Triclinic ZnCdAs2O7 from first principles

ZnCdAs2O7 was built from Mg2V2O7 (P-1) by replacing V by As, then replacing Mg by Zn, then replacing 50% of the Zn by Cd in an ordered pattern.

How was it computed?
The geometry is from r2SCAN (VASP, 520 eV cutoff). Single-point runs followed with the hybrid HSE06 (VASP). Values from PBEsol (VASP) follow a separate relaxation.

Computing times, on virtual CPUs of a shared Intel Xeon server
Method | k-points | One run
r2SCAN (VASP) | 5×4×2 | not given
r2SCAN (GPAW) | 5×4×2 | 16 min on 8 CPUs
PBEsol (VASP) | 5×4×2 | not given
LAK (VASP) | 5×4×2 | not given
mTASK (VASP) | 5×4×2 | not given
r2SCAN0 (VASP) | 3×3×1 | not given
HSE06 (VASP) | 3×3×1 | not given
One run is the wall time to compute the 22-atom cell from scratch, at fixed geometry with those k-points, plus any analysis of its bands, orbitals and charges, which differs between methods.

An atom moved by 1.2 Å as the cell relaxed, so its bonds may not be those that it was built with. To within 0.02 Å, the relaxed crystal has the higher symmetry C2. In a test of crystals so near a higher symmetry, about one in twenty had stopped over 1 meV per atom short of its minimum.

Where are the atoms?
Triclinic, P1 (No. 1), with a = 4.796 Å, b = 5.544 Å, c = 5.545 Å, α = 104.5°, β = 96.9°, γ = 96.9°
O (0.794, 0.391, 0.586), (0.231, 0.538, 0.367), (0.769, 0.133, 0.962), (0.206, 0.914, 0.109), (0.724, 0.881, 0.393), (0.276, 0.107, 0.619), (1/2, 0.563, 0.937)
Cd (0.000, 0.791, 0.710)
Zn (0.000, 0.181, 0.319)
As (0.590, 0.275, 0.773), (0.410, 0.727, 0.225)

What does the calculation predict?
Band gap (eV): r2SCAN gives 2.61, HSE06 gives 3.86, PBEsol gives 1.80
Formation energy (eV/atom): r2SCAN gives −1.474, PBEsol gives −1.326
Volume per atom (Å³): r2SCAN gives 12.73, PBEsol gives 12.73
Harmonic-mean electron mass (m_e): r2SCAN gives 0.303, PBEsol gives 0.274

In r2SCAN the valence edge is mainly O p. r2SCAN0 typically makes a semiconductor's gap 0.7 eV too wide. The hybrid r2SCAN0 in the program VASP disagrees on the band gap, giving 4.96 eV.